Relaxed structures: AgGaS2

The amount of In in AgGaS2 was varied, by putting it in place of one Ga atom in cells of 64, 40 and 16 atoms. In each cell the atoms and the lattice relaxed.

AgGaS2 (I-42d), relaxed in r2SCAN+D4 (our DFT code):
{"group": "I-42d", "cell": {"a": 5.734, "c": 10.331}, "sites": [["Ag", "4a", 0, 0, 0], ["Ga", "4b", 0, 0, 0.5], ["S", "8d", 0.2114, 0.25, 0.625]]}

In substituting for Ga in AgGaS2 (I-42d), 6.25% In, relaxed in HSE06 (our DFT code):
{"group": "I-4", "cell": {"a": 11.558, "c": 21.033}, "sites": [["Ag", "2a", 0, 0, 0], ["Ag", "2b", 0, 0, 0.5], ["Ag", "4f", 0, 0.5, 0.5004], ["Ag", "8g", 0.0014, 0.2505, 0.3741], ["Ag", "8g", 0.0019, 0.2469, 0.8777], ["Ag", "8g", 0.2466, 0.7477, 0.2488], ["Ga", "2c", 0, 0.5, 0.25], ["Ga", "4e", 0, 0, 0.2497], ["Ga", "8g", 0.0001, 0.7493, 0.1244], ["Ga", "8g", 0.0026, 0.2462, 0.6236], ["Ga", "8g", 0.2486, 0.7499, 0.5005], ["In", "2d", 0, 0.5, 0.75], ["S", "8g", 0.1035, 0.8747, 0.6877], ["S", "8g", 0.1036, 0.3756, 0.1872], ["S", "8g", 0.1039, 0.8749, 0.1868], ["S", "8g", 0.1136, 0.3677, 0.6831], ["S", "8g", 0.1233, 0.6467, 0.563], ["S", "8g", 0.124, 0.1472, 0.0613], ["S", "8g", 0.1255, 0.6452, 0.0621], ["S", "8g", 0.1269, 0.1419, 0.5615]]}

In substituting for Ga in AgGaS2 (I-42d), 6.25% In, relaxed in PBEsol (our DFT code):
{"group": "I-4", "cell": {"a": 11.322, "c": 21.098}, "sites": [["Ag", "2a", 0, 0, 0], ["Ag", "2b", 0, 0, 0.5], ["Ag", "4f", 0, 0.5, 0.5005], ["Ag", "8g", 0.0019, 0.2504, 0.374], ["Ag", "8g", 0.0023, 0.2467, 0.8778], ["Ag", "8g", 0.2463, 0.7476, 0.2486], ["Ga", "2c", 0, 0.5, 0.25], ["Ga", "4e", 0, 0, 0.2496], ["Ga", "8g", 0, 0.749, 0.1245], ["Ga", "8g", 0.0027, 0.2464, 0.6237], ["Ga", "8g", 0.2488, 0.75, 0.5004], ["In", "2d", 0, 0.5, 0.75], ["S", "8g", 0.1079, 0.8745, 0.6878], ["S", "8g", 0.1082, 0.3759, 0.1872], ["S", "8g", 0.1083, 0.8748, 0.1867], ["S", "8g", 0.1186, 0.3676, 0.683], ["S", "8g", 0.1234, 0.6423, 0.5629], ["S", "8g", 0.1239, 0.1427, 0.0614], ["S", "8g", 0.1253, 0.6405, 0.062], ["S", "8g", 0.1271, 0.1375, 0.5617]]}

In substituting for Ga in AgGaS2 (I-42d), 6.25% In, relaxed in r2SCAN (our DFT code):
{"group": "I-4", "cell": {"a": 11.529, "c": 20.898}, "sites": [["Ag", "2a", 0, 0, 0], ["Ag", "2b", 0, 0, 0.5], ["Ag", "4f", 0, 0.5, 0.5007], ["Ag", "8g", 0.002, 0.2504, 0.3738], ["Ag", "8g", 0.0021, 0.2465, 0.8782], ["Ag", "8g", 0.2462, 0.7474, 0.2484], ["Ga", "2c", 0, 0.5, 0.25], ["Ga", "4e", 0, 0, 0.2494], ["Ga", "8g", 0.0001, 0.7489, 0.1243], ["Ga", "8g", 0.0032, 0.2461, 0.6237], ["Ga", "8g", 0.2484, 0.75, 0.5006], ["In", "2d", 0, 0.5, 0.75], ["S", "8g", 0.1039, 0.8746, 0.6879], ["S", "8g", 0.1044, 0.3757, 0.1872], ["S", "8g", 0.1045, 0.8748, 0.1866], ["S", "8g", 0.1152, 0.3675, 0.683], ["S", "8g", 0.1231, 0.6462, 0.5632], ["S", "8g", 0.1239, 0.1468, 0.0612], ["S", "8g", 0.1255, 0.6442, 0.062], ["S", "8g", 0.1271, 0.1409, 0.5615]]}

In substituting for Ga in AgGaS2 (I-42d), 6.25% In, relaxed in r2SCAN+D4 (our DFT code):
{"group": "I-4", "cell": {"a": 11.484, "c": 20.776}, "sites": [["Ag", "2a", 0, 0, 0], ["Ag", "2b", 0, 0, 0.5], ["Ag", "4f", 0, 0.5, 0.5007], ["Ag", "8g", 0.0021, 0.2504, 0.3735], ["Ag", "8g", 0.0022, 0.2465, 0.8783], ["Ag", "8g", 0.246, 0.7474, 0.2481], ["Ga", "2c", 0, 0.5, 0.25], ["Ga", "4e", 0, 0, 0.2494], ["Ga", "8g", 0, 0.7489, 0.1242], ["Ga", "8g", 0.0033, 0.2461, 0.6237], ["Ga", "8g", 0.2483, 0.75, 0.5006], ["In", "2d", 0, 0.5, 0.75], ["S", "8g", 0.1041, 0.8745, 0.6879], ["S", "8g", 0.1047, 0.8748, 0.1865], ["S", "8g", 0.1048, 0.3757, 0.1872], ["S", "8g", 0.1158, 0.3675, 0.683], ["S", "8g", 0.123, 0.6459, 0.5632], ["S", "8g", 0.1239, 0.1465, 0.0611], ["S", "8g", 0.1256, 0.6438, 0.062], ["S", "8g", 0.1272, 0.1404, 0.5616]]}

In substituting for Ga in AgGaS2 (I-42d), 10% In, relaxed in HSE06 (our DFT code):
{"group": "I-4", "cell": {"a": 12.93, "c": 10.554}, "sites": [["Ag", "2b", 0, 0, 0.5], ["Ag", "2d", 0, 0.5, 0.75], ["Ag", "8g", 0.0987, 0.3003, 0.0041], ["Ag", "8g", 0.0987, 0.7974, 0.2588], ["Ga", "2c", 0, 0.5, 0.25], ["Ga", "8g", 0.0988, 0.796, 0.7453], ["Ga", "8g", 0.1014, 0.3012, 0.4992], ["In", "2a", 0, 0, 0], ["S", "8g", 0.0382, 0.1501, 0.8642], ["S", "8g", 0.0416, 0.6631, 0.6201], ["S", "8g", 0.0586, 0.6345, 0.128], ["S", "8g", 0.0692, 0.158, 0.377], ["S", "8g", 0.2306, 0.7427, 0.8755]]}

In substituting for Ga in AgGaS2 (I-42d), 10% In, relaxed in PBEsol (our DFT code):
{"group": "I-4", "cell": {"a": 12.668, "c": 10.584}, "sites": [["Ag", "2a", 0, 0, 0], ["Ag", "2c", 0, 0.5, 0.25], ["Ag", "8g", 0.0982, 0.8009, 0.7461], ["Ag", "8g", 0.0989, 0.297, 0.4905], ["Ga", "2b", 0, 0, 0.5], ["Ga", "8g", 0.0986, 0.2963, 0.0045], ["Ga", "8g", 0.1016, 0.8011, 0.2507], ["In", "2d", 0, 0.5, 0.75], ["S", "8g", 0.0424, 0.6521, 0.886], ["S", "8g", 0.043, 0.1598, 0.1294], ["S", "8g", 0.0571, 0.1381, 0.6218], ["S", "8g", 0.0655, 0.6561, 0.373], ["S", "8g", 0.2339, 0.2452, 0.8739]]}

In substituting for Ga in AgGaS2 (I-42d), 10% In, relaxed in r2SCAN (our DFT code):
{"group": "I-4", "cell": {"a": 12.896, "c": 10.489}, "sites": [["Ag", "2b", 0, 0, 0.5], ["Ag", "2d", 0, 0.5, 0.75], ["Ag", "8g", 0.0984, 0.7971, 0.2604], ["Ag", "8g", 0.0986, 0.3001, 0.0053], ["Ga", "2c", 0, 0.5, 0.25], ["Ga", "8g", 0.0984, 0.7957, 0.745], ["Ga", "8g", 0.1015, 0.3014, 0.4991], ["In", "2a", 0, 0, 0], ["S", "8g", 0.0394, 0.1507, 0.8635], ["S", "8g", 0.042, 0.6622, 0.6195], ["S", "8g", 0.0584, 0.6352, 0.1284], ["S", "8g", 0.069, 0.1575, 0.3773], ["S", "8g", 0.2307, 0.743, 0.8754]]}

In substituting for Ga in AgGaS2 (I-42d), 10% In, relaxed in r2SCAN+D4 (our DFT code):
{"group": "I-4", "cell": {"a": 12.845, "c": 10.431}, "sites": [["Ag", "2b", 0, 0, 0.5], ["Ag", "2d", 0, 0.5, 0.75], ["Ag", "8g", 0.0982, 0.7971, 0.2609], ["Ag", "8g", 0.0986, 0.2999, 0.0057], ["Ga", "2c", 0, 0.5, 0.25], ["Ga", "8g", 0.0982, 0.7956, 0.7448], ["Ga", "8g", 0.1015, 0.3015, 0.4991], ["In", "2a", 0, 0, 0], ["S", "8g", 0.0399, 0.1509, 0.8634], ["S", "8g", 0.0422, 0.6618, 0.6193], ["S", "8g", 0.0584, 0.6355, 0.1286], ["S", "8g", 0.0689, 0.1574, 0.3774], ["S", "8g", 0.2308, 0.7431, 0.8754]]}

In substituting for Ga in AgGaS2 (I-42d), 25% In, relaxed in HSE06 (our DFT code):
16
Lattice="2.9018 2.9027 5.3408 -2.9018 -2.9027 5.3408 5.8076 -5.8094 0" pbc="T T T"
S 1.613 -1.544 1.234
S 4.117 -4.364 1.369
Ga 2.905 -5.808 2.691
Ag 0.001 -2.904 2.714
S 4.375 -6.989 4.018
S 1.434 -4.628 4.018
S 4.421 -1.331 4.061
S 1.385 1.329 4.061
Ag 2.919 -8.644 5.343
Ga 5.801 -5.744 5.342
Ag 2.891 -2.973 5.343
Ga 5.812 -0.067 5.342
S 1.29 -1.361 6.575
S 4.595 -4.35 6.71
Ag 2.905 -5.808 7.956
In 0.001 -2.904 7.996

In substituting for Ga in AgGaS2 (I-42d), 25% In, relaxed in PBEsol (our DFT code):
16
Lattice="2.8433 2.8438 5.3543 -2.8433 -2.8438 5.3543 5.6873 -5.6884 0" pbc="T T T"
S 1.521 -1.512 1.238
S 4.08 -4.272 1.367
Ga 2.844 -5.688 2.695
Ag 0 -2.844 2.729
S 4.289 -6.894 4.024
S 1.398 -4.482 4.024
S 4.328 -1.36 4.079
S 1.359 1.36 4.079
Ag 2.866 -8.454 5.357
Ga 5.686 -5.627 5.355
Ag 2.822 -2.922 5.357
Ga 5.688 -0.062 5.355
S 1.322 -1.332 6.593
S 4.451 -4.261 6.722
Ag 2.844 -5.688 7.967
In 0 -2.844 8.018

In substituting for Ga in AgGaS2 (I-42d), 25% In, relaxed in r2SCAN (our DFT code):
16
Lattice="2.8943 2.8947 5.3116 -2.8943 -2.8947 5.3116 5.7909 -5.7917 0" pbc="T T T"
S 1.591 -1.545 1.224
S 4.109 -4.351 1.362
Ga 2.896 -5.791 2.68
Ag 0.001 -2.895 2.719
S 4.368 -6.971 3.998
S 1.424 -4.612 3.998
S 4.408 -1.347 4.04
S 1.382 1.346 4.04
Ag 2.917 -8.606 5.315
Ga 5.793 -5.721 5.312
Ag 2.875 -2.977 5.315
Ga 5.788 -0.072 5.312
S 1.305 -1.351 6.535
S 4.578 -4.336 6.673
Ag 2.896 -5.791 7.889
In 0.001 -2.895 7.95

In substituting for Ga in AgGaS2 (I-42d), 25% In, relaxed in LDA (GPAW):
16
Lattice="2.8118 2.8117 5.3419 -2.8118 -2.8117 5.3419 5.6233 -5.6232 0" pbc="T T T"
S 1.485 -1.483 1.246
S 4.06 -4.22 1.361
Ga 2.812 -5.623 2.687
Ag 0 -2.812 2.716
S 4.239 -6.846 4.013
S 1.384 -4.4 4.013
S 6.976 -4.265 4.063
S 4.271 -1.358 4.063
Ag 2.829 -8.361 5.345
Ga 5.623 -5.571 5.342
Ag 2.794 -2.885 5.345
Ga 5.623 -0.052 5.342
S 1.327 -1.329 6.588
S 4.375 -4.214 6.703
Ag 2.812 -5.623 7.956
In 0 -2.812 8.002

In substituting for Ga in AgGaS2 (I-42d), 25% In, relaxed in r2SCAN+D4 (our DFT code):
16
Lattice="2.883 2.8834 5.2824 -2.883 -2.8834 5.2824 5.7674 -5.7683 0" pbc="T T T"
S 1.577 -1.54 1.217
S 4.094 -4.335 1.354
Ga 2.884 -5.768 2.666
Ag 0 -2.884 2.711
S 4.352 -6.944 3.977
S 1.416 -4.591 3.977
S 4.388 -1.349 4.017
S 1.379 1.349 4.017
Ag 2.907 -8.568 5.287
Ga 5.773 -5.696 5.283
Ag 2.861 -2.968 5.287
Ga 5.761 -0.073 5.283
S 1.306 -1.345 6.5
S 4.557 -4.318 6.636
Ag 2.884 -5.768 7.838
In 0 -2.884 7.905
